Relaxed structures: Co3PdGeSi3

In Co3PdGeSi3, one Ge atom in 4 was replaced by Zn, Sb or Pb. All runs used one cell of 32 atoms, in which the atoms and the lattice relaxed.

Co3PdGeSi3 (R3), relaxed in PBEsol:
{"group": "R3", "cell": {"a": 6.372, "c": 7.987}, "sites": [["Co", "9b", 0.0933, 0.6889, 0.0525], ["Ge", "3a", 0, 0, 0.1672], ["Pd", "3a", 0, 0, 0.8547], ["Si", "9b", 0.0326, 0.2613, 0.6069]]}

Zn substituting for Ge in Co3PdGeSi3 (R3), 1 in 4, relaxed in PBEsol:
{"group": "R3", "cell": {"a": 12.72, "c": 7.99}, "sites": [["Co", "9b", 0.0103, 0.6315, 0.3868], ["Co", "9b", 0.0131, 0.1346, 0.3909], ["Co", "9b", 0.0353, 0.2118, 0.7196], ["Co", "9b", 0.1733, 0.4601, 0.7144], ["Ge", "9b", 0.0012, 0.5017, 0.1673], ["Pd", "3a", 0, 0, 0.8542], ["Pd", "9b", 0.1663, 0.8328, 0.1878], ["Si", "9b", 0.0517, 0.8514, 0.943], ["Si", "9b", 0.0532, 0.3513, 0.9394], ["Si", "9b", 0.1313, 0.1142, 0.6074], ["Si", "9b", 0.1559, 0.7021, 0.9366], ["Zn", "3a", 0, 0, 0.1659]]}

Zn substituting for Ge in Co3PdGeSi3 (R3), 1 in 4, relaxed in r2SCAN:
{"group": "R3", "cell": {"a": 12.732, "c": 8.008}, "sites": [["Co", "9b", 0.0101, 0.6312, 0.3868], ["Co", "9b", 0.0128, 0.1343, 0.3909], ["Co", "9b", 0.0358, 0.2117, 0.7196], ["Co", "9b", 0.1728, 0.4595, 0.7142], ["Ge", "9b", 0.0014, 0.5019, 0.1674], ["Pd", "3a", 0, 0, 0.8546], ["Pd", "9b", 0.1664, 0.8329, 0.1884], ["Si", "9b", 0.052, 0.8513, 0.9432], ["Si", "9b", 0.0538, 0.3511, 0.9392], ["Si", "9b", 0.1308, 0.1137, 0.6073], ["Si", "9b", 0.156, 0.7027, 0.9363], ["Zn", "3a", 0, 0, 0.1657]]}

Sb substituting for Ge in Co3PdGeSi3 (R3), 1 in 4, relaxed in PBEsol:
{"group": "R3", "cell": {"a": 12.806, "c": 8.07}, "sites": [["Co", "9b", 0.007, 0.1329, 0.394], ["Co", "9b", 0.0108, 0.6298, 0.3834], ["Co", "9b", 0.0352, 0.2138, 0.7193], ["Co", "9b", 0.1764, 0.4608, 0.7176], ["Ge", "9b", 0.0003, 0.4998, 0.1658], ["Pd", "3a", 0, 0, 0.843], ["Pd", "9b", 0.0046, 0.5035, 0.8563], ["Sb", "3a", 0, 0, 0.1665], ["Si", "9b", 0.0515, 0.3492, 0.9411], ["Si", "9b", 0.0528, 0.8494, 0.9358], ["Si", "9b", 0.1331, 0.1168, 0.6072], ["Si", "9b", 0.1471, 0.7074, 0.943]]}

Sb substituting for Ge in Co3PdGeSi3 (R3), 1 in 4, relaxed in r2SCAN:
{"group": "R3", "cell": {"a": 12.818, "c": 8.094}, "sites": [["Co", "9b", 0.0055, 0.1318, 0.3943], ["Co", "9b", 0.0103, 0.6294, 0.3827], ["Co", "9b", 0.0356, 0.2139, 0.7191], ["Co", "9b", 0.176, 0.4606, 0.7172], ["Ge", "9b", 0.0004, 0.4996, 0.1659], ["Pd", "3a", 0, 0, 0.8435], ["Pd", "9b", 0.0052, 0.504, 0.8578], ["Sb", "3a", 0, 0, 0.1665], ["Si", "9b", 0.0523, 0.3491, 0.9412], ["Si", "9b", 0.0533, 0.8493, 0.9354], ["Si", "9b", 0.1327, 0.1166, 0.6073], ["Si", "9b", 0.1472, 0.7089, 0.9424]]}

Pb substituting for Ge in Co3PdGeSi3 (R3), 1 in 4, relaxed in PBEsol:
{"group": "R3", "cell": {"a": 12.84, "c": 8.102}, "sites": [["Co", "9b", 0.0039, 0.1355, 0.4008], ["Co", "9b", 0.0102, 0.6292, 0.3825], ["Co", "9b", 0.035, 0.2118, 0.7189], ["Co", "9b", 0.1714, 0.4556, 0.7121], ["Ge", "9b", 0.0015, 0.5007, 0.165], ["Pb", "3a", 0, 0, 0.1709], ["Pd", "3a", 0, 0, 0.8443], ["Pd", "9b", 0.0085, 0.5069, 0.8576], ["Si", "9b", 0.0519, 0.3505, 0.9393], ["Si", "9b", 0.0523, 0.8501, 0.9347], ["Si", "9b", 0.1345, 0.1172, 0.6086], ["Si", "9b", 0.1478, 0.7112, 0.942]]}

Pb substituting for Ge in Co3PdGeSi3 (R3), 1 in 4, relaxed in r2SCAN:
{"group": "R3", "cell": {"a": 12.861, "c": 8.125}, "sites": [["Co", "9b", 0.0017, 0.1344, 0.4014], ["Co", "9b", 0.0099, 0.6288, 0.3817], ["Co", "9b", 0.0354, 0.2115, 0.7187], ["Co", "9b", 0.1707, 0.455, 0.7114], ["Ge", "9b", 0.0018, 0.5005, 0.1651], ["Pb", "3a", 0, 0, 0.1716], ["Pd", "3a", 0, 0, 0.8453], ["Pd", "9b", 0.0097, 0.5079, 0.8591], ["Si", "9b", 0.0526, 0.85, 0.9342], ["Si", "9b", 0.0528, 0.3505, 0.9392], ["Si", "9b", 0.1345, 0.1171, 0.6093], ["Si", "9b", 0.1478, 0.7131, 0.941]]}
